Crystal record: Zn3Sb6Se2S (Cm)

This crystal was modelled from ZnSb2Te (R3m) by replacing Te by Se, then replacing 33.3% of the Se by S in an ordered pattern.

r2SCAN+D3(BJ): meta-GGA DFT (our DFT code), gave the structure
HSE06+D3(BJ): hybrid DFT (our DFT code), relaxed for itself
rVV10: plane-wave DFT (our DFT code), relaxed for itself

Computing times, on virtual CPUs of a shared AMD EPYC server
Method | k-points | One run
r2SCAN+D3(BJ) (our DFT code) | 5×5×4 | 2.9 min on 1 CPU
rVV10 (our DFT code) | 5×5×4 | 2.4 min on 1 CPU
GLLB-SC (GPAW) | 5×5×4 | not given
B3LYP (VASP) | 3×3×2 | not given
HSE06+D3(BJ) (our DFT code) | 3×3×2 | 93 s on 2 CPUs
One run is the wall time to compute the 12-atom cell from scratch, at fixed geometry with those k-points, plus any analysis of its bands, orbitals and charges, which differs between methods. Semilocal runs correct the energies, forces and stresses of HSE06+D3(BJ) (our DFT code) for a coarse k-mesh, and a single run's time leaves them out.

Spin-orbit coupling is left out of the properties listed below, though the crystal holds Sb. The formation energy's elemental references include the S8 molecule. HSE06+D3(BJ) (our DFT code): In tests on layered crystals, this functional made a layer's own lattice about 1% too small, and put the layers about 3% too close. The HSE06+D3(BJ) k-mesh is coarse, which can put its gap about 0.05 eV off.

{"space_group": "Cm (No. 8)", "abc_angstrom": [6.98, 12.09, 8.345], "angles": [90, 106.17, 90], "sites": [["Zn", "2a", 0.9831, 0, 0.9826], ["Zn", "4b", 0.4997, 0.1615, 0.9822], ["Sb", "2a", 0.109, 0, 0.3336], ["Sb", "4b", 0.1121, 0.3334, 0.3332], ["Sb", "4b", 0.3452, 0.1663, 0.5344], ["Sb", "2a", 0.8444, 0, 0.5369], ["S", "2a", 0.6399, 0, 0.9203], ["Se", "4b", 0.1365, 0.1665, 0.9086]]}

At 0 K, r2SCAN+D3(BJ) finds no imaginary vibration at the zone centre.

Band gap (eV): r2SCAN+D3(BJ) gives 0.40, HSE06+D3(BJ) gives 0.49, rVV10 gives 0.15
Formation energy (eV/atom): r2SCAN+D3(BJ) gives −0.309, HSE06+D3(BJ) gives −0.282, rVV10 gives −0.253
Volume per atom (Å³): r2SCAN+D3(BJ) gives 28.19, HSE06+D3(BJ) gives 26.75, rVV10 gives 29.54
Bulk modulus (GPa): rVV10 gives 33

In r2SCAN+D3(BJ) the gap is indirect; the valence edge is mainly Sb p and Se p. The hybrid B3LYP in the program VASP disagrees on the band gap, giving 1.10 eV.